Relaxed structures: HfZrAsP

In HfZrAsP, one P atom in 8 was replaced by Cl, Se or Sb. All runs used one cell of 32 atoms, in which the atoms and the lattice relaxed.

Cl substituting for P in HfZrAsP (P63mc), 1 in 8, relaxed in r2SCAN:
{"group": "P3m1", "cell": {"a": 7.505, "c": 12.565}, "sites": [["As", "1b", "1/3", "2/3", 0.8659], ["As", "1c", "2/3", "1/3", 0.3595], ["As", "3d", 0.1656, 0.3312, 0.3656], ["As", "3d", 0.3316, 0.1658, 0.8622], ["Cl", "1a", 0, 0, 0.606], ["Hf", "1b", "1/3", "2/3", 0.5001], ["Hf", "1c", "2/3", "1/3", 0.9994], ["Hf", "3d", 0.1648, 0.3296, 0.0007], ["Hf", "3d", 0.356, 0.178, 0.4974], ["P", "1a", 0, 0, 0.109], ["P", "3d", 0, 0.5, 0.1094], ["P", "3d", 0.0003, 0.5001, 0.6098], ["Zr", "1b", "1/3", "2/3", 0.224], ["Zr", "1c", "2/3", "1/3", 0.7232], ["Zr", "3d", 0.1763, 0.3525, 0.7256], ["Zr", "3d", 0.3284, 0.1642, 0.2222]]}

Cl substituting for P in HfZrAsP (P63mc), 1 in 8, relaxed in PBEsol:
{"group": "P3m1", "cell": {"a": 7.407, "c": 12.507}, "sites": [["As", "1b", "1/3", "2/3", 0.8635], ["As", "1c", "2/3", "1/3", 0.361], ["As", "3d", 0.1657, 0.3314, 0.3648], ["As", "3d", 0.3319, 0.166, 0.8623], ["Cl", "1a", 0, 0, 0.6066], ["Hf", "1b", "1/3", "2/3", 0.5005], ["Hf", "1c", "2/3", "1/3", 0.9998], ["Hf", "3d", 0.1659, 0.3318, 0.0005], ["Hf", "3d", 0.3491, 0.1746, 0.4988], ["P", "1a", 0, 0, 0.1093], ["P", "3d", 0.0001, 0.5, 0.1098], ["P", "3d", 0.0004, 0.5002, 0.6102], ["Zr", "1b", "1/3", "2/3", 0.2237], ["Zr", "1c", "2/3", "1/3", 0.7228], ["Zr", "3d", 0.1724, 0.3447, 0.724], ["Zr", "3d", 0.3305, 0.1652, 0.2224]]}

Cl substituting for P in HfZrAsP (P63mc), 1 in 8, relaxed in HSE06:
{"group": "P3m1", "cell": {"a": 7.475, "c": 12.545}, "sites": [["As", "1b", "1/3", "2/3", 0.8648], ["As", "1c", "2/3", "1/3", 0.3593], ["As", "3d", 0.1656, 0.3312, 0.365], ["As", "3d", 0.3317, 0.1658, 0.8616], ["Cl", "1a", 0, 0, 0.6073], ["Hf", "1b", "1/3", "2/3", 0.5003], ["Hf", "1c", "2/3", "1/3", 0.9997], ["Hf", "3d", 0.1649, 0.3299, 0.0008], ["Hf", "3d", 0.3541, 0.1771, 0.4981], ["P", "1a", 0, 0, 0.1096], ["P", "3d", 0, 0.5, 0.1101], ["P", "3d", 0.0002, 0.5001, 0.6104], ["Zr", "1b", "1/3", "2/3", 0.2237], ["Zr", "1c", "2/3", "1/3", 0.7229], ["Zr", "3d", 0.1757, 0.3513, 0.7248], ["Zr", "3d", 0.3285, 0.1643, 0.222]]}

Se substituting for P in HfZrAsP (P63mc), 1 in 8, relaxed in r2SCAN:
{"group": "P3m1", "cell": {"a": 7.507, "c": 12.61}, "sites": [["As", "1b", "1/3", "2/3", 0.8669], ["As", "1c", "2/3", "1/3", 0.3593], ["As", "3d", 0.1664, 0.3328, 0.3643], ["As", "3d", 0.3329, 0.1665, 0.8631], ["Hf", "1b", "1/3", "2/3", 0.4995], ["Hf", "1c", "2/3", "1/3", 0.9996], ["Hf", "3d", 0.1654, 0.3307, 0.0005], ["Hf", "3d", 0.3506, 0.1753, 0.4975], ["P", "1a", 0, 0, 0.1091], ["P", "3d", 0.0001, 0.5001, 0.6095], ["P", "3d", 0.5, 0, 0.1093], ["Se", "1a", 0, 0, 0.6081], ["Zr", "1b", "1/3", "2/3", 0.2235], ["Zr", "1c", "2/3", "1/3", 0.7236], ["Zr", "3d", 0.1746, 0.3492, 0.7255], ["Zr", "3d", 0.3301, 0.1651, 0.2224]]}

Se substituting for P in HfZrAsP (P63mc), 1 in 8, relaxed in PBEsol:
{"group": "P3m1", "cell": {"a": 7.417, "c": 12.552}, "sites": [["As", "1b", "1/3", "2/3", 0.8663], ["As", "1c", "2/3", "1/3", 0.3591], ["As", "3d", 0.1664, 0.3328, 0.3638], ["As", "3d", 0.333, 0.1665, 0.863], ["Hf", "1b", "1/3", "2/3", 0.4998], ["Hf", "1c", "2/3", "1/3", 0.9999], ["Hf", "3d", 0.1657, 0.3314, 0.0007], ["Hf", "3d", 0.3486, 0.1743, 0.4978], ["P", "1a", 0, 0, 0.1095], ["P", "3d", 0, 0.5, 0.1097], ["P", "3d", 0.0002, 0.5001, 0.6099], ["Se", "1a", 0, 0, 0.6084], ["Zr", "1b", "1/3", "2/3", 0.2232], ["Zr", "1c", "2/3", "1/3", 0.7232], ["Zr", "3d", 0.1732, 0.3465, 0.725], ["Zr", "3d", 0.3308, 0.1654, 0.2222]]}

Se substituting for P in HfZrAsP (P63mc), 1 in 8, relaxed in HSE06:
{"group": "P3m1", "cell": {"a": 7.474, "c": 12.6}, "sites": [["As", "1b", "1/3", "2/3", 0.8662], ["As", "1c", "2/3", "1/3", 0.3587], ["As", "3d", 0.1664, 0.3327, 0.3637], ["As", "3d", 0.3329, 0.1664, 0.8625], ["Hf", "1b", "1/3", "2/3", 0.4997], ["Hf", "1c", "2/3", "1/3", 0.9998], ["Hf", "3d", 0.1654, 0.3308, 0.0007], ["Hf", "3d", 0.3497, 0.1749, 0.4978], ["P", "1a", 0, 0, 0.1098], ["P", "3d", 0, 0.5, 0.11], ["P", "3d", 0.0001, 0.5001, 0.6101], ["Se", "1a", 0, 0, 0.6088], ["Zr", "1b", "1/3", "2/3", 0.2233], ["Zr", "1c", "2/3", "1/3", 0.7234], ["Zr", "3d", 0.1742, 0.3485, 0.725], ["Zr", "3d", 0.3302, 0.1651, 0.2222]]}

Sb substituting for P in HfZrAsP (P63mc), 1 in 8, relaxed in r2SCAN:
{"group": "P3m1", "cell": {"a": 7.548, "c": 12.67}, "sites": [["As", "1b", "1/3", "2/3", 0.8722], ["As", "1c", "2/3", "1/3", 0.3539], ["As", "3d", 0.1669, 0.3337, 0.3632], ["As", "3d", 0.3339, 0.1669, 0.8641], ["Hf", "1b", "1/3", "2/3", 0.4982], ["Hf", "1c", "2/3", "1/3", 0.0002], ["Hf", "3d", 0.1645, 0.3291, 0.0012], ["Hf", "3d", 0.3599, 0.1799, 0.4935], ["P", "1a", 0, 0, 0.1091], ["P", "3d", 0.0002, 0.5001, 0.6094], ["P", "3d", 0.5, 0.0001, 0.1092], ["Sb", "1a", 0, 0, 0.6089], ["Zr", "1b", "1/3", "2/3", 0.2228], ["Zr", "1c", "2/3", "1/3", 0.7247], ["Zr", "3d", 0.1792, 0.3584, 0.7294], ["Zr", "3d", 0.3284, 0.1642, 0.2217]]}

Sb substituting for P in HfZrAsP (P63mc), 1 in 8, relaxed in PBEsol:
{"group": "P3m1", "cell": {"a": 7.461, "c": 12.605}, "sites": [["As", "1b", "1/3", "2/3", 0.872], ["As", "1c", "2/3", "1/3", 0.3532], ["As", "3d", 0.1666, 0.3332, 0.363], ["As", "3d", 0.3335, 0.1667, 0.8638], ["Hf", "1b", "1/3", "2/3", 0.4985], ["Hf", "1c", "2/3", "1/3", 0.0005], ["Hf", "3d", 0.1647, 0.3295, 0.0015], ["Hf", "3d", 0.3602, 0.1801, 0.4936], ["P", "1a", 0, 0, 0.1094], ["P", "3d", 0.0004, 0.5002, 0.6099], ["P", "3d", 0.5, 0, 0.1096], ["Sb", "1a", 0, 0, 0.6088], ["Zr", "1b", "1/3", "2/3", 0.2225], ["Zr", "1c", "2/3", "1/3", 0.7243], ["Zr", "3d", 0.1788, 0.3576, 0.7293], ["Zr", "3d", 0.3286, 0.1643, 0.2214]]}

Sb substituting for P in HfZrAsP (P63mc), 1 in 8, relaxed in HSE06:
{"group": "P3m1", "cell": {"a": 7.514, "c": 12.664}, "sites": [["As", "1b", "1/3", "2/3", 0.8717], ["As", "1c", "2/3", "1/3", 0.3533], ["As", "3d", 0.1668, 0.3336, 0.3627], ["As", "3d", 0.3337, 0.1668, 0.8635], ["Hf", "1b", "1/3", "2/3", 0.4983], ["Hf", "1c", "2/3", "1/3", 0.0004], ["Hf", "3d", 0.1645, 0.329, 0.0015], ["Hf", "3d", 0.3593, 0.1797, 0.4936], ["P", "1a", 0, 0, 0.1097], ["P", "3d", 0.0002, 0.5001, 0.61], ["P", "3d", 0.5, 0.0001, 0.1099], ["Sb", "1a", 0, 0, 0.6097], ["Zr", "1b", "1/3", "2/3", 0.2225], ["Zr", "1c", "2/3", "1/3", 0.7246], ["Zr", "3d", 0.1792, 0.3584, 0.7291], ["Zr", "3d", 0.3282, 0.1641, 0.2215]]}
